Monoclinic Sn2Ge6S4TeSe3 from first principles

Sn2Ge6S4TeSe3 was built from SnGe3S2Se2 (R3m; itself made from GeSe by substitution) by replacing 25% of the Se by Te in an ordered pattern.

Method
GPAW relaxed the cell in PBEsol, with GPAW's PBE PAW data sets, plane waves to 550 eV, Gaussian smearing of 0.02 eV. That geometry also served for the hybrid HSE06 (VASP).

Computing times, on virtual CPUs of a shared Intel Xeon server
Method | k-points | One run
PBEsol (GPAW) | 6×4×6 | 6.9 min on 8 CPUs
r2SCAN (VASP) | 6×4×6 | not given
HSE06 (VASP) | 4×2×4 | not given
One run is the wall time to compute the 16-atom cell from scratch, at fixed geometry with those k-points, plus any analysis of its bands, orbitals and charges, which differs between methods.

Spin-orbit coupling is left out of the properties listed below, though the crystal holds Te. The formation energy's elemental references include the S8 molecule.

Properties
Property | Method and value
Band gap (eV) | HSE06 gives 0.24
Formation energy (eV/atom) | PBEsol gives −0.283
Volume per atom (Å³) | PBEsol gives 22.13

The machine-learned potential PET-OMat-S disagrees on the volume per atom, giving 24.29 Å³.

Stability
At 0 K, the machine-learned potential PET-OMat-S finds no imaginary vibration in a supercell of 64 atoms. Its PBEsol energy of mixing from SnGe3S2Se2 and SnGe3S2Te2 in the R3m structure is +5 meV/atom.

Structure
data_Sn2Ge6S4TeSe3
_symmetry_space_group_name_H-M 'Cm'
_symmetry_Int_Tables_number 8
_cell_length_a 26.581
_cell_length_b 3.932
_cell_length_c 6.8
_cell_angle_alpha 90
_cell_angle_beta 94.99
_cell_angle_gamma 90
loop_
_atom_site_label
_atom_site_fract_x
_atom_site_fract_y
_atom_site_fract_z
S1 0.9469 0 0.319
S2 0.446 0 0.813
S3 0.1862 0 0.0633
S4 0.6793 0 0.5631
Ge1 0.9938 0 0.9938
Ge2 0.4944 0 0.4983
Ge3 0.3817 0 0.1388
Ge4 0.8817 0 0.613
Ge5 0.6178 0 0.8712
Ge6 0.1166 0 0.3725
Te1 0.822 0 0.9401
Se1 0.3265 0 0.4415
Se2 0.0641 0 0.6908
Se3 0.5632 0 0.188
Sn1 0.7419 0 0.2539
Sn2 0.2379 0 0.7397